Computed properties of Cs2LiCrBr6 (P-3m1)

The starting structure is a calculated one, made by putting other elements into a structure from the Materials Project or the Crystallography Open Database and relaxing it with the learned potential PET-OMat.

VASP relaxed the cell in r2SCAN, with PBE PAW potentials (Li_sv, Cr, Br, Cs_sv), a 520 eV cutoff, Gaussian smearing of 0.02 eV. That geometry also served for the hybrid HSE06 (Quantum ESPRESSO). A copy was also relaxed with PBEsol (GPAW).

Computing times, on virtual CPUs of a shared Intel Xeon server
Method | k-points | One run
r2SCAN (VASP) | 4×4×4 | not given
r2SCAN (GPAW) | 4×4×4 | 7.2 min on 6 CPUs
PBEsol (GPAW) | 4×4×4 | 3.2 min on 2 CPUs
HSE06 (Quantum ESPRESSO) | 3×3×3 | not given
HSE12s (VASP) | 3×3×3 | not given
PBEsol+DMFT (w2dynamics) | 6×6×6 | not given
One run is the wall time to compute the 10-atom cell from scratch, at fixed geometry with those k-points, plus any analysis of its bands, orbitals and charges, which differs between methods. DMFT's k-points and times are for primitive cells, which can have fewer atoms, and one run covers its bands and all the iterations of its loop.

The HSE06 k-mesh misses a band edge, which was reached by a step of 0.09 eV along the r2SCAN bands. The formation energy's elemental references include the Br2 molecule. The spins were started parallel, and another order may lie lower.

The crystal is trigonal (P-3m1). Its primitive cell in POSCAR format:
Cs2LiCrBr6
1.0
7.5784 0 0
-3.7892 6.5631 0
0 0 6.4041
Li Cr Br Cs
1 1 6 2
Direct
0 0 0
0 0 0.5
0.1566 0.8434 0.7302
0.8434 0.1566 0.2698
0.1566 0.3131 0.7302
0.8434 0.6869 0.2698
0.6869 0.8434 0.7302
0.3131 0.1566 0.2698
0.3333 0.6667 0.2537
0.6667 0.3333 0.7463

Property | Method and value
Band gap (eV) | r2SCAN gives 2.13, HSE06 gives 2.86, PBEsol gives 1.49
Formation energy (eV/atom) | r2SCAN gives −1.774, PBEsol gives −1.541
Spin moment per atom (μB) | r2SCAN gives 0.30, HSE06 gives 0.30, PBEsol gives 0.30
Volume per atom (Å³) | r2SCAN gives 31.85, PBEsol gives 30.46
Bulk modulus (GPa) | PBEsol gives 13

In r2SCAN the valence edge is mainly Br p; the conduction edge is mainly Cr d. Dynamical mean-field theory (PBEsol+DMFT in w2dynamics; U = 5.7 eV and J = 0.7 eV on Cr d; a static U of 3 eV on Br p) describes the paramagnet at 600 K. Such results depend on U and J, and a gap is typically 0.6 eV off. The paramagnet is an insulator, whose states are 66% Cr d just below the gap and 59% just above. It has a gap of about 1.6 eV and unscreened d moments of up to 3.2 μB.

At 0 K, PBEsol finds no imaginary vibration at the zone centre.